Sn2SbVO6 (Pmm2)

This crystal was built from Pb2SbNbO6 (Pm; itself made from PbSO3 by substitution) by replacing Pb by Sn, then replacing Nb by V.

PBEsol: plane-wave DFT, gave the structure
SevenNet-0: machine-learned potential, relaxed for itself

Computing times, on virtual CPUs of a shared Intel Xeon (Granite Rapids) server
Method | k-points | One run
PBEsol | 8×5×5 | 1.9 min on 2 CPUs
r2SCAN | 8×5×5 | 4.5 min on 2 CPUs
HSE06 | 4×3×3 | 7.2 min on 2 CPUs
SevenNet-0 | n/a | under 1 s on 1 CPU
One run is the wall time to compute the 10-atom cell from scratch, at fixed geometry with those k-points, plus any analysis of its bands, orbitals and charges, which differs between methods.

A machine-learned potential finds that this structure, once disturbed, distorts and gains at least 151 meV per atom. The density of states is a broadened average over interpolated bands, and can be 20% or more from the value at the Fermi level itself. Bulk Sn2SbVO6 was computed with parallel spins. At its relaxed geometry under PBEsol, the lower of two antiparallel starts ends within 15 meV per magnetic atom, so the true order is left open.

The crystal is orthorhombic (Pmm2). Its primitive cell in fractional coordinates:
a, b, c = 3.834, 5.629, 6.548 Å; α, β, γ = 90°, 90°, 90°
O 0.25 0.765 0.3629
O 0.75 0.2752 0.6608
O 0.75 0.7248 0.6608
O 0.25 0.235 0.3629
O 0.75 0 0.0619
O 0.25 0.5 0.9119
V 0.75 0.5 0.845
Sb 0.25 0 0.1347
Sn 0.25 0 0.6413
Sn 0.75 0.5 0.3579

At 0 K, SevenNet-0 finds it unstable, with imaginary vibration at the zone centre (down to 298i cm⁻¹).

Property | Method and value
Formation energy (eV/atom) | PBEsol gives −1.437
Spin moment per atom (μB) | PBEsol gives 0.07
Volume per atom (Å³) | PBEsol gives 14.13, SevenNet-0 gives 16.62
Density of states at E_F (states/eV per atom) | PBEsol gives 0.25

It has no band gap in PBEsol.